Crystal record: TaNbCr3Mn (R3m)

TaNbCr3Mn was modelled from TaNbV3Mn (R3m; itself made from Ta2V3Mn by substitution) by replacing V by Cr.

How was it computed?
We optimised the atoms and lattice with plane-wave PBE in VASP, keeping the symmetry. For comparison we relaxed it with the machine-learned potential MACE-MPA-0.

Computing times, on virtual CPUs of a shared server
Method | k-points | One run
PBE (VASP) | 10×10×10 | 2.9 min on 2 CPUs
MACE-MPA-0 | n/a | under 1 s on 1 CPU
One run is the wall time to compute the 6-atom cell from scratch, at fixed geometry with those k-points, plus any analysis of its bands, orbitals and charges, which differs between methods.

The density of states is a broadened average over interpolated bands, and can be 20% or more from the value at the Fermi level itself. The properties listed below are for a state with no moment on Cr or Mn. The formation energy's elemental references include antiferromagnetic fcc Mn.

What does the calculation predict?
Formation energy (eV/atom): PBE gives −0.099, MACE-MPA-0 gives −0.125
Volume per atom (Å³): PBE gives 13.69, MACE-MPA-0 gives 13.72
Bulk modulus (GPa): MACE-MPA-0 gives 217
Density of states at E_F (states/eV per atom): PBE gives 1.39

It has no band gap in PBE, and the states at the Fermi level are mainly Cr d and Mn d.

What is known of its stability?
At 0 K, MACE-MPA-0 finds no imaginary vibration in a supercell of 48 atoms.

Where are the atoms?
The crystal is trigonal, R3m (No. 160, hexagonal axes), with a = 4.858 Å, c = 12.063 Å. Its sites are Cr 9b (0.3334, 0.1667, 0.1666); Mn 3a (0, 0, 0.0002); Nb 3a (0, 0, 0.6258); Ta 3a (0, 0, 0.3741).